Orthorhombic HfZr2Ti3Nb3Pd3 from first principles

This crystal was derived from HfTiNbPd (P4mm) by replacing 66.7% of the Hf by Zr in an ordered pattern.

How was it computed?
The geometry is from r2SCAN (500 eV cutoff) under symmetry constraints. Values from the hybrid HSE06 and PBEsol follow a separate relaxation.

Computing times, on virtual CPUs of a shared AMD EPYC server
Method | k-points | One run
r2SCAN | 7×5×7 | 2.5 min on 1 CPU
PBEsol | 7×5×7 | 2 min on 1 CPU
r2SCAN+rVV10 | 7×5×7 | 65 s on 2 CPUs
HSE06 | 7×5×7 | 83 s on 12 CPUs
One run is the wall time to compute the 12-atom cell from scratch, at fixed geometry with those k-points, plus any analysis of its bands, orbitals and charges, which differs between methods.

HSE06 tends to make a metal's bands too wide and its moments too large, so a GGA is often nearer to measurement. The density of states is a broadened average over interpolated bands, and can be 20% or more from the value at the Fermi level itself.

Where are the atoms?
The crystal is orthorhombic (Cmm2). Its primitive cell in POSCAR format:
HfZr2Ti3Nb3Pd3
1.0
-3.2785 -3.2785 0
0 0 -6.6257
6.5562 -3.2777 0
Ti Nb Pd Zr Hf
3 3 3 2 1
Direct
0.9999 0.4974 0.9999
0.3334 0.4974 0.6668
0.6667 0.4979 0.3333
0.5005 0.7319 0.0011
0.8328 0.7319 0.6656
0.1667 0.7323 0.3333
0.5014 0.2571 0.0029
0.8319 0.2571 0.6638
0.1667 0.2564 0.3333
0.0005 0.0004 0.0011
0.3328 0.0004 0.6656
0.6667 0.0019 0.3333

What is known of its stability?
At 0 K, r2SCAN finds no imaginary vibration at the zone centre.

What does the calculation predict?
Formation energy (eV/atom): r2SCAN gives −0.325, HSE06 gives −0.346, PBEsol gives −0.335
Volume per atom (Å³): r2SCAN gives 17.80, HSE06 gives 17.78, PBEsol gives 17.29
Bulk modulus (GPa): PBEsol gives 151
Density of states within 0.4 eV of E_F (states/eV per atom): r2SCAN gives 0.92, HSE06 gives 0.72, PBEsol gives 0.94
Shear modulus (GPa): PBEsol gives 53

It has no band gap in r2SCAN, and the states at the Fermi level are mainly Nb d and Ti d. It has none in HSE06 either.